Relaxed structures: RuNiSi2

In RuNiSi2, every Ni atom was replaced by Co or Ir. Each began in the structure of RuNiSi2, and the atoms and the lattice relaxed within its symmetry.

RuIrSi2 (P21), relaxed in PBE (SIESTA):
{"group": "P2_1", "cell": {"a": 4.749, "b": 4.763, "c": 4.785, "beta": 90.18}, "sites": [["Ir", "2a", 0.1357, 0.865, 0.1086], ["Ru", "2a", 0.3593, 0.1377, 0.6164], ["Si", "2a", 0.1645, 0.6591, 0.583], ["Si", "2a", 0.3441, 0.3382, 0.0927]]}

RuIrSi2 (P21), held on the lattice of RuNiSi2, relaxed in PBEsol (VASP):
{"group": "P2_1", "cell": {"a": 4.559, "b": 4.602, "c": 4.56, "beta": 90.02}, "sites": [["Ir", "2a", 0.0959, 0.3515, 0.8523], ["Ru", "2a", 0.3957, 0.1503, 0.349], ["Si", "2a", 0.0985, 0.8411, 0.6545], ["Si", "2a", 0.4126, 0.6571, 0.1611]]}

RuIrSi2 (P21), held on the lattice of RuNiSi2, relaxed in PBE (SIESTA):
{"group": "P2_1", "cell": {"a": 4.615, "b": 4.653, "c": 4.617, "beta": 90.01}, "sites": [["Ir", "2a", 0.1469, 0.1479, 0.9038], ["Ru", "2a", 0.3492, 0.8504, 0.3951], ["Si", "2a", 0.1613, 0.3424, 0.4131], ["Si", "2a", 0.3451, 0.6593, 0.9022]]}
